Relaxed structures: CoCu2

In CoCu2, every Cu atom was replaced by Ni, Ru, Rh or Ag. Each began in the structure of CoCu2, and the atoms and the lattice relaxed within its symmetry.

CoRu2 (Fm-3m), spin-polarized, unstable to distortion according to a learned potential, relaxed in PBEsol (GPAW):
{"group": "Fm-3m", "cell": {"a": 5.532}, "sites": [["Co", "4a", 0, 0, 0], ["Ru", "8c", 0.25, 0.25, 0.25]]}

CoRu2 (Fm-3m), held on the lattice of CoCu2, spin-polarized, relaxed in PBEsol (GPAW):
{"group": "Fm-3m", "cell": {"a": 5.432}, "sites": [["Co", "4a", 0, 0, 0], ["Ru", "8c", 0.25, 0.25, 0.25]]}
